Monoclinic Ni2AlIn5 from first principles

This crystal was modelled from NiAl3 (R-3m; itself made from Al by substitution) by replacing 83.3% of the Al by In in an ordered pattern.

Method
PBE: plane-wave DFT (VASP), gave the structure
PET-OMat-S: machine-learned potential, relaxed for itself

Computing times, on virtual CPUs of a shared server
Method | k-points | One run
PBE (VASP) | 12×7×4 | 2.3 min on 6 CPUs
PET-OMat-S | n/a | under 1 s on 1 CPU
One run is the wall time to compute the 8-atom cell from scratch, at fixed geometry with those k-points, plus any analysis of its bands, orbitals and charges, which differs between methods.

A machine-learned potential finds that this structure, once disturbed, distorts and gains at least 98 meV per atom. The density of states is a broadened average over interpolated bands, and can be 20% or more from the value at the Fermi level itself. The properties listed below are for a state with no moment on Ni.

Structure
data_Ni2AlIn5
_symmetry_space_group_name_H-M 'P2/m'
_symmetry_Int_Tables_number 10
_cell_length_a 5.746
_cell_length_b 3.329
_cell_length_c 8.84
_cell_angle_alpha 90
_cell_angle_beta 102.75
_cell_angle_gamma 90
loop_
_atom_site_label
_atom_site_fract_x
_atom_site_fract_y
_atom_site_fract_z
In1 0.2428 0 0.7142
In2 0.267 0.5 0.2905
In3 0 0 0
Al1 0.5 0.5 0
Ni1 0 0.5 0.5
Ni2 0.5 0 0.5

Stability
At 0 K, PET-OMat-S finds it unstable, with imaginary vibration at the zone centre (down to 79i cm⁻¹). In PBE it is unstable against its elements.

Properties
Property | Method and value
Formation energy (eV/atom) | PBE gives 0.086, PET-OMat-S gives 0.094
Volume per atom (Å³) | PBE gives 20.62, PET-OMat-S gives 20.94
Bulk modulus (GPa) | PET-OMat-S gives 50
Density of states within 0.4 eV of E_F (states/eV per atom) | PBE gives 0.45

It has no band gap in PBE.